Relaxed structures: GeSi7

In GeSi7, one Ge atom in 4 was replaced by P, In or Sn. All runs used one cell of 32 atoms, in which the atoms and the lattice relaxed.

GeSi7 (Pmn21), relaxed in MS-B86bl (VASP):
{"group": "Pmn2_1", "cell": {"a": 3.881, "b": 15.503, "c": 5.483}, "sites": [["Ge", "2a", 0, 0.0636, 0.4967], ["Si", "2a", 0, 0.1902, 0.7524], ["Si", "2a", 0, 0.3139, 0.5012], ["Si", "2a", 0, 0.438, 0.7532], ["Si", "2a", 0, 0.5622, 0.502], ["Si", "2a", 0, 0.6864, 0.7529], ["Si", "2a", 0, 0.8101, 0.4992], ["Si", "2a", 0, 0.9353, 0.7424]]}

GeSi7 (Pmn21), relaxed in r2SCAN0 (VASP):
{"group": "Pmn2_1", "cell": {"a": 3.846, "b": 15.389, "c": 5.432}, "sites": [["Ge", "2a", 0, 0.0636, 0.4989], ["Si", "2a", 0, 0.1903, 0.7523], ["Si", "2a", 0, 0.3139, 0.5008], ["Si", "2a", 0, 0.438, 0.7518], ["Si", "2a", 0, 0.5622, 0.5011], ["Si", "2a", 0, 0.6864, 0.752], ["Si", "2a", 0, 0.8101, 0.4997], ["Si", "2a", 0, 0.9352, 0.7434]]}

GeSi7 (Pmn21), relaxed in HSE06 (VASP):
{"group": "Pmn2_1", "cell": {"a": 3.861, "b": 15.444, "c": 5.46}, "sites": [["Ge", "2a", 0, 0.0638, 0.4989], ["Si", "2a", 0, 0.1907, 0.7527], ["Si", "2a", 0, 0.3142, 0.5006], ["Si", "2a", 0, 0.4381, 0.752], ["Si", "2a", 0, 0.5622, 0.501], ["Si", "2a", 0, 0.6862, 0.7522], ["Si", "2a", 0, 0.8098, 0.4996], ["Si", "2a", 0, 0.935, 0.743]]}

P substituting for Ge in GeSi7 (Pmn21), 1 in 4, relaxed in r2SCAN (VASP):
32
Lattice="3.8683 0 5.4131 -3.8683 0 5.4131 0 -15.404 0.0001" pbc="T T T"
Ge 0.021 -14.447 2.71
Si 0 -10.569 2.699
Si 0 -6.738 2.699
Si 0.021 -2.904 2.71
Si -0.01 -12.474 4.067
Si -0.003 -8.654 4.062
Si -0.011 -4.825 4.063
Si 0.028 -1.003 4.075
Si -1.934 -12.476 5.408
Si 1.934 -12.523 5.397
Si -1.934 -8.658 5.408
Si 1.934 -8.658 5.404
Si -1.934 -4.838 5.41
Si 1.934 -4.793 5.397
Ge -1.934 -0.986 5.439
P 1.934 -0.985 5.413
Si 1.934 -14.473 6.738
Si -1.934 -14.4 6.729
Si -1.934 -10.569 6.774
Si 1.934 -10.592 6.768
Si -1.934 -6.747 6.773
Si 1.934 -6.725 6.767
Si -1.934 -2.945 6.786
Si 1.934 -2.871 6.789
Ge -0.021 -14.447 8.123
Si 0 -10.569 8.112
Si 0 -6.739 8.112
Si -0.021 -2.904 8.123
Si 0.01 -12.474 9.48
Si 0.003 -8.654 9.475
Si 0.011 -4.825 9.476
Si -0.028 -1.003 9.488

P substituting for Ge in GeSi7 (Pmn21), 1 in 4, relaxed in PBEsol (GPAW):
32
Lattice="3.8729 0 5.4123 -3.8729 0 5.4123 0 -15.411 0" pbc="T T T"
Ge 0.022 -14.451 2.71
Si 0 -10.57 2.697
Si 0 -6.742 2.698
Si 0.021 -2.91 2.709
Si -0.011 -12.473 4.068
Si -0.003 -8.656 4.063
Si -0.012 -4.83 4.064
Si 0.031 -1.008 4.074
Si -1.936 -12.473 5.406
Si 1.936 -12.528 5.395
Si -1.936 -8.661 5.406
Si 1.936 -8.661 5.403
Si -1.936 -4.846 5.407
Si 1.936 -4.794 5.396
Ge -1.936 -0.99 5.44
P 1.936 -0.989 5.413
Si 1.936 -14.482 6.733
Si -1.936 -14.399 6.723
Si -1.936 -10.569 6.775
Si 1.936 -10.597 6.767
Si -1.936 -6.752 6.774
Si 1.936 -6.727 6.766
Si -1.936 -2.955 6.786
Si 1.936 -2.872 6.79
Ge -0.022 -14.451 8.122
Si 0 -10.57 8.109
Si 0 -6.742 8.11
Si -0.021 -2.91 8.121
Si 0.011 -12.473 9.48
Si 0.003 -8.656 9.476
Si 0.012 -4.83 9.476
Si -0.031 -1.008 9.486

P substituting for Ge in GeSi7 (Pmn21), 1 in 4, relaxed in MS-B86bl (VASP):
32
Lattice="3.8817 0.0001 5.4301 -3.8817 0.0001 5.4301 0 -15.4602 -0.0003" pbc="T T T"
Ge 0.014 -14.512 2.711
Si -0.001 -10.613 2.71
Si 0 -6.765 2.713
Si 0.024 -2.914 2.716
Si -0.013 -12.531 4.076
Si -0.004 -8.69 4.079
Si -0.011 -4.841 4.077
Si 0.03 -1.008 4.087
Si 1.941 -12.575 5.408
Si -1.941 -12.516 5.426
Si -1.941 -8.684 5.431
Si 1.941 -8.693 5.425
Si -1.941 -4.844 5.43
Si 1.941 -4.811 5.418
Ge -1.941 -0.956 5.444
P 1.941 -0.993 5.428
Si 1.941 -14.534 6.75
Si -1.941 -14.441 6.757
Si -1.941 -10.604 6.799
Si 1.941 -10.638 6.789
Si -1.941 -6.763 6.797
Si 1.941 -6.751 6.792
Si -1.941 -2.93 6.795
Si 1.941 -2.88 6.812
Ge -0.014 -14.512 8.141
Si 0.001 -10.613 8.14
Si 0 -6.765 8.143
Si -0.024 -2.914 8.147
Si 0.013 -12.531 9.506
Si 0.004 -8.689 9.509
Si 0.011 -4.841 9.507
Si -0.03 -1.008 9.517

P substituting for Ge in GeSi7 (Pmn21), 1 in 4, relaxed in HSE06 (VASP):
32
Lattice="3.8534 0.0005 5.4009 -3.8534 0.0005 5.4009 0 -15.4313 -0.0014" pbc="T T T"
Ge 0.017 -14.472 2.706
Si -0.002 -10.585 2.692
Si -0.002 -6.75 2.695
Si 0.019 -2.911 2.707
Si -0.004 -8.668 4.047
Si -0.012 -4.833 4.048
Si -0.011 -12.493 4.05
Si 0.026 -1.007 4.061
Si -1.927 -12.493 5.397
Si 1.927 -12.545 5.384
Si -1.927 -8.671 5.398
Si 1.927 -8.672 5.393
Si -1.927 -4.846 5.402
Si 1.927 -4.799 5.39
Ge -1.927 -0.989 5.435
P 1.927 -0.99 5.41
Si 1.927 -14.499 6.716
Si -1.927 -14.421 6.712
Si 1.927 -10.609 6.745
Si 1.927 -6.738 6.747
Si -1.927 -10.585 6.755
Si -1.927 -6.758 6.756
Si -1.927 -2.953 6.773
Si 1.927 -2.878 6.776
Ge -0.017 -14.471 8.107
Si 0.002 -10.585 8.093
Si 0.002 -6.749 8.096
Si -0.019 -2.911 8.108
Si 0.004 -8.668 9.448
Si 0.012 -4.833 9.449
Si 0.011 -12.493 9.451
Si -0.026 -1.007 9.462

In substituting for Ge in GeSi7 (Pmn21), 1 in 4, relaxed in r2SCAN (VASP):
32
Lattice="3.855 0.0012 5.5147 -3.855 0.0012 5.5147 0 -15.583 -0.0034" pbc="T T T"
Ge -0.015 -14.531 2.746
Si -0.017 -3.018 2.747
Si -0.001 -10.674 2.768
Si -0.001 -6.834 2.769
Si -0.092 -1.011 3.962
Si 0.01 -12.582 4.165
Si 0.003 -8.754 4.154
Si 0.011 -4.916 4.161
Si -1.927 -12.604 5.515
Si 1.927 -12.529 5.524
Si -1.927 -8.758 5.526
Si 1.927 -8.759 5.527
Si 1.927 -4.984 5.526
Si -1.927 -4.908 5.518
Ge -1.927 -0.993 5.526
In 1.927 -0.998 5.555
Si -1.927 -14.552 6.85
Si 1.927 -14.418 6.865
Si -1.927 -10.685 6.91
Si 1.927 -10.648 6.917
Si 1.927 -6.868 6.915
Si -1.927 -6.831 6.909
Si 1.927 -3.132 6.926
Si -1.927 -2.989 6.905
Ge 0.015 -14.529 8.26
Si 0.001 -10.673 8.283
Si 0.001 -6.832 8.284
Si 0.017 -3.016 8.262
Si 0.092 -1.009 9.477
Si -0.01 -12.581 9.679
Si -0.003 -8.753 9.669
Si -0.011 -4.914 9.676

In substituting for Ge in GeSi7 (Pmn21), 1 in 4, relaxed in PBEsol (GPAW):
32
Lattice="3.8513 0.0012 5.5189 -3.8513 0.0012 5.5189 0 -15.5879 -0.0034" pbc="T T T"
Ge -0.017 -14.535 2.748
Si -0.018 -3.023 2.749
Si 0 -10.675 2.772
Si -0.001 -6.834 2.773
Si -0.083 -1.016 3.966
Si 0.011 -12.583 4.168
Si 0.003 -8.755 4.156
Si 0.012 -4.917 4.164
Si -1.926 -12.605 5.52
Si 1.926 -12.528 5.528
Si -1.926 -8.76 5.533
Si 1.926 -8.761 5.532
Si 1.926 -4.99 5.531
Si -1.926 -4.91 5.524
Ge -1.926 -0.995 5.531
In 1.926 -1.003 5.559
Si -1.926 -14.554 6.852
Si 1.926 -14.428 6.857
Si -1.926 -10.686 6.915
Si 1.926 -10.65 6.924
Si 1.926 -6.872 6.921
Si -1.926 -6.832 6.913
Si 1.926 -3.132 6.926
Si -1.926 -2.993 6.912
Ge 0.017 -14.534 8.267
Si 0 -10.674 8.291
Si 0.001 -6.833 8.292
Si 0.018 -3.021 8.268
Si 0.083 -1.014 9.485
Si -0.011 -12.581 9.687
Si -0.003 -8.754 9.675
Si -0.012 -4.916 9.683

In substituting for Ge in GeSi7 (Pmn21), 1 in 4, relaxed in MS-B86bl (VASP):
32
Lattice="3.8704 0.001 5.5319 -3.8704 0.001 5.5319 0 -15.6384 -0.0029" pbc="T T T"
Ge -0.007 -14.594 2.752
Si 0.001 -10.715 2.776
Si 0 -6.859 2.778
Si -0.013 -3.03 2.755
Si -0.094 -1.017 3.975
Si 0.013 -12.633 4.175
Si 0.004 -8.788 4.169
Si 0.012 -4.934 4.175
Si -1.935 -12.64 5.525
Si 1.935 -12.58 5.542
Si -1.935 -8.783 5.542
Si 1.935 -8.794 5.545
Si 1.935 -5.008 5.544
Si -1.935 -4.915 5.535
Ge -1.935 -0.964 5.544
In 1.935 -1.01 5.581
Si -1.935 -14.587 6.87
Si 1.935 -14.473 6.894
Si -1.935 -10.717 6.93
Si 1.935 -10.691 6.941
Si 1.935 -6.897 6.94
Si -1.935 -6.848 6.93
Si -1.935 -2.982 6.919
Si 1.935 -3.154 6.954
Ge 0.007 -14.593 8.284
Si -0.001 -10.714 8.308
Si 0 -6.858 8.31
Si 0.013 -3.029 8.287
Si 0.094 -1.016 9.507
Si -0.013 -12.632 9.707
Si -0.004 -8.787 9.701
Si -0.012 -4.933 9.707

Sn substituting for Ge in GeSi7 (Pmn21), 1 in 4, relaxed in r2SCAN (VASP):
32
Lattice="3.888 0.0003 5.4851 -3.888 0.0003 5.4851 0 -15.5411 -0.0009" pbc="T T T"
Ge 0.001 -14.508 2.73
Si 0.001 -10.649 2.748
Si -0.001 -2.993 2.736
Si 0 -6.814 2.75
Si -0.09 -1.008 3.99
Si 0.006 -12.557 4.14
Si 0.002 -8.732 4.134
Si 0.007 -4.897 4.138
Si -1.944 -12.577 5.483
Si 1.944 -12.517 5.483
Si -1.944 -8.736 5.492
Si 1.944 -8.736 5.494
Si 1.944 -4.95 5.488
Si -1.944 -4.892 5.488
Ge -1.944 -0.993 5.468
Sn 1.944 -0.993 5.481
Si -1.944 -14.527 6.809
Si 1.944 -14.393 6.86
Si -1.944 -10.66 6.874
Si 1.944 -10.632 6.881
Si -1.944 -6.813 6.873
Si 1.944 -6.839 6.88
Si 1.944 -3.105 6.914
Si -1.944 -2.97 6.863
Ge -0.001 -14.508 8.215
Si -0.001 -10.649 8.234
Si 0 -6.813 8.235
Si 0.001 -2.993 8.221
Si 0.09 -1.008 9.475
Si -0.006 -12.556 9.626
Si -0.002 -8.732 9.619
Si -0.007 -4.897 9.623

Sn substituting for Ge in GeSi7 (Pmn21), 1 in 4, relaxed in PBEsol (GPAW):
32
Lattice="3.8904 0.0004 5.4844 -3.8904 0.0004 5.4844 0 -15.5439 -0.001" pbc="T T T"
Ge 0.002 -14.509 2.731
Si 0.001 -10.648 2.747
Si 0.001 -6.815 2.749
Si 0 -2.999 2.735
Si -0.087 -1.012 3.988
Si 0.006 -12.553 4.142
Si 0.003 -8.732 4.134
Si 0.006 -4.9 4.138
Si -1.945 -12.574 5.482
Si 1.945 -12.513 5.481
Si -1.945 -8.737 5.49
Si 1.945 -8.737 5.491
Si 1.945 -4.956 5.485
Si -1.945 -4.896 5.487
Ge -1.945 -0.995 5.47
Sn 1.945 -0.997 5.483
Si -1.945 -14.525 6.805
Si 1.945 -14.395 6.853
Si -1.945 -10.659 6.874
Si 1.945 -10.632 6.883
Si -1.945 -6.815 6.873
Si 1.945 -6.842 6.881
Si 1.945 -3.108 6.913
Si -1.945 -2.975 6.864
Ge -0.002 -14.508 8.215
Si -0.001 -10.647 8.232
Si -0.001 -6.815 8.233
Si 0 -2.998 8.22
Si 0.087 -1.012 9.473
Si -0.006 -12.553 9.626
Si -0.003 -8.732 9.619
Si -0.006 -4.9 9.623

Sn substituting for Ge in GeSi7 (Pmn21), 1 in 4, relaxed in r2SCAN0 (VASP):
32
Lattice="3.8662 0.0004 5.4579 -3.8662 0.0004 5.4579 0 -15.475 -0.001" pbc="T T T"
Ge 0.001 -14.447 2.719
Si 0.001 -10.605 2.736
Si 0.001 -6.784 2.738
Si -0.001 -2.979 2.724
Si -0.089 -1.002 3.971
Si 0.006 -12.505 4.118
Si 0.003 -8.696 4.111
Si 0.007 -4.875 4.115
Ge -1.933 -0.986 5.445
Si -1.933 -12.525 5.457
Si 1.933 -12.466 5.457
Si -1.933 -8.7 5.466
Si 1.933 -8.7 5.468
Si -1.933 -4.869 5.462
Si 1.933 -4.928 5.461
Sn 1.933 -0.988 5.456
Si -1.933 -14.466 6.777
Si 1.933 -14.335 6.825
Si -1.933 -10.615 6.838
Si 1.933 -10.589 6.845
Si -1.933 -6.784 6.837
Si 1.933 -6.81 6.844
Si -1.933 -2.954 6.826
Si 1.933 -3.088 6.877
Ge -0.001 -14.447 8.177
Si -0.001 -10.605 8.194
Si -0.001 -6.784 8.196
Si 0.001 -2.978 8.182
Si 0.089 -1.002 9.429
Si -0.006 -12.505 9.576
Si -0.003 -8.695 9.569
Si -0.007 -4.875 9.573

Sn substituting for Ge in GeSi7 (Pmn21), 1 in 4, relaxed in HSE06 (VASP):
32
Lattice="3.8806 0.0003 5.4848 -3.8806 0.0003 5.4848 0 -15.5273 -0.0009" pbc="T T T"
Ge 0.001 -14.494 2.733
Si 0.001 -10.638 2.749
Si -0.001 -2.993 2.737
Si 0 -6.808 2.751
Si -0.089 -1.01 3.989
Si 0.006 -12.542 4.14
Si 0.002 -8.724 4.132
Si 0.006 -4.894 4.137
Si -1.94 -12.563 5.484
Si 1.94 -12.504 5.483
Si -1.94 -8.728 5.493
Si 1.94 -8.728 5.494
Si -1.94 -4.889 5.489
Si 1.94 -4.947 5.488
Ge -1.94 -0.992 5.471
Sn 1.94 -0.994 5.482
Si -1.94 -14.511 6.808
Si 1.94 -14.381 6.856
Si -1.94 -10.649 6.873
Si 1.94 -10.622 6.88
Si -1.94 -6.808 6.872
Si 1.94 -6.833 6.879
Si 1.94 -3.102 6.912
Si -1.94 -2.97 6.863
Ge -0.001 -14.494 8.218
Si -0.001 -10.638 8.234
Si 0 -6.807 8.236
Si 0.001 -2.993 8.222
Si 0.089 -1.009 9.474
Si -0.006 -12.542 9.625
Si -0.002 -8.724 9.617
Si -0.006 -4.893 9.622
